LiAg3O2 (R-3m)

LiAg3O2 was modelled from Cu2O (Pn-3m) by replacing 75% of the Cu by Ag in an ordered pattern, then replacing Cu by Li.

PBE: plane-wave DFT, gave the structure
HSE06: hybrid DFT, at the PBE geometry
MACE-MPA-0: machine-learned potential, relaxed for itself
r2SCAN+D3(BJ)-ATM: meta-GGA DFT, relaxed for itself

Computing times, on virtual CPUs of a shared Intel Xeon (Granite Rapids) server
Method | k-points | One run
PBE | 8×8×8 | 40 s on 1 CPU
r2SCAN+D3(BJ)-ATM | 8×8×8 | 30 s on 1 CPU
HSE06 | 5×5×5 | 59 s on 2 CPUs
MACE-MPA-0 | n/a | under 1 s on 1 CPU
One run is the wall time to compute the 6-atom cell from scratch, at fixed geometry with those k-points, plus any analysis of its bands, orbitals and charges, which differs between methods.

The crystal is trigonal (R-3m). Its primitive cell in extended XYZ format, in Å:
6
Lattice="4.6495 -0.0804 -0.0804 -0.0804 4.6495 -0.0804 -0.0804 -0.0804 4.6495" pbc="T T T"
O 2.328 2.328 2.328
O 4.405 4.405 4.405
Ag 1.082 1.082 3.447
Ag 3.447 1.082 1.082
Ag 1.082 3.447 1.082
Li 3.367 3.367 3.367

Property | PBE | HSE06 | MACE-MPA-0 | r2SCAN+D3(BJ)-ATM
Band gap (eV) | 0.89 | 1.89 | n/a | 1.18
Formation energy (eV/atom) | −0.529 | n/a | −0.594 | −0.578
Volume per atom (Å³) | 16.74 | n/a | 17.17 | 15.98
Bulk modulus (GPa) | 66 | n/a | 60 | n/a
Harmonic-mean electron mass (m_e) | 2.738 | n/a | n/a | 2.476
Harmonic-mean hole mass (m_e) | 0.59 | n/a | n/a | 0.58
Shear modulus (GPa) | 7 | n/a | 7 | n/a
Highest TO phonon at Γ (cm⁻¹) | 749 | n/a | 752 | 830

In PBE the gap is direct; the valence edge is mainly Ag d and O p; the conduction edge is mainly Ag d and O p.

At 0 K, PBE finds no imaginary vibration at the zone centre.